Relaxed structures: InGaSb2

Superlattices of InGaSb2 and AlGaSb2 were built with (0001) interfaces. Each has n planes of In and then n of Al, and n was varied. Each stands free: its atoms and lattice relaxed, so the two kinds of layer share one in-plane lattice. The two pure crystals are given unstrained, in the same structure.

AlInGa2Sb4 (P3m1), 2 + 2 superlattice, relaxed in PBE (VASP):
{"group": "P3m1", "cell": {"a": 4.46, "c": 29.406}, "sites": [["Al", "1a", 0, 0, 0.0029], ["Al", "1a", 0, 0, 0.2468], ["Ga", "1b", "1/3", "2/3", 0.125], ["Ga", "1b", "1/3", "2/3", 0.3689], ["Ga", "1b", "1/3", "2/3", 0.625], ["Ga", "1b", "1/3", "2/3", 0.8811], ["In", "1a", 0, 0, 0.4979], ["In", "1a", 0, 0, 0.7541], ["Sb", "1a", 0, 0, 0.0951], ["Sb", "1a", 0, 0, 0.339], ["Sb", "1a", 0, 0, 0.5954], ["Sb", "1a", 0, 0, 0.8514], ["Sb", "1b", "1/3", "2/3", 0.2171], ["Sb", "1b", "1/3", "2/3", 0.4605], ["Sb", "1b", "1/3", "2/3", 0.7166], ["Sb", "1b", "1/3", "2/3", 0.9732]]}
